Relaxed structures: HfPtSe4

In HfPtSe4, every Pt atom was replaced by Mo, Sn or Re. Each began in the structure of HfPtSe4, and the atoms and the lattice relaxed within its symmetry.

HfSnSe4 (P2/m), held on the lattice of HfPtSe4, relaxed in PBE+D3(BJ) (VASP):
{"group": "P2/m", "cell": {"a": 5.89, "b": 3.744, "c": 6.093, "beta": 92.41}, "sites": [["Hf", "1f", 0, 0.5, 0.5], ["Se", "2m", 0.2798, 0, 0.659], ["Se", "2n", 0.2782, 0.5, 0.1743], ["Sn", "1a", 0, 0, 0]]}
